Relaxed structures: W2SSe3

The amount of As in W2SSe3 was varied, by putting it in place of one Se atom (site 3 of 3) in cells of 24 and 12 atoms. In each cell the atoms and the lattice relaxed.

As substituting for Se (site 3 of 3) in W2SSe3 (P3m1), 8.33% As, spin-polarized, relaxed in rev-vdW-DF2 (VASP):
{"group": "P3m1", "cell": {"a": 6.547, "c": 12.798}, "sites": [["As", "1a", 0, 0, 0.1104], ["S", "1b", "1/3", "2/3", 0.8782], ["S", "3d", 0.3322, 0.1661, 0.8783], ["Se", "1a", 0, 0, 0.3797], ["Se", "1b", "1/3", "2/3", 0.6255], ["Se", "3d", 0.0009, 0.5005, 0.3782], ["Se", "3d", 0.3337, 0.1668, 0.6253], ["Se", "3d", 0.5004, 0.0009, 0.1139], ["W", "1a", 0, 0, 0.7587], ["W", "1b", "1/3", "2/3", 0.2456], ["W", "3d", 0.3291, 0.1646, 0.2457], ["W", "3d", 0.5001, 0.0002, 0.7592]]}

As substituting for Se (site 3 of 3) in W2SSe3 (P3m1), 16.7% As, relaxed in rev-vdW-DF2 (VASP):
12
Lattice="2.8116 0 -1.6233 -2.8116 0 -1.6233 0 25.9133 0" pbc="T T T"
As 0.937 1.361 -1.623
W -0.937 3.194 -1.623
Se 0.937 4.91 -1.623
Se -0.937 8.111 -1.623
W 0.937 9.83 -1.623
S -0.937 11.369 -1.623
Se 0.937 14.467 -1.623
W -0.937 16.176 -1.623
Se 0.937 17.883 -1.623
Se -0.937 21.067 -1.623
W 0.937 22.788 -1.623
S -0.937 24.324 -1.623
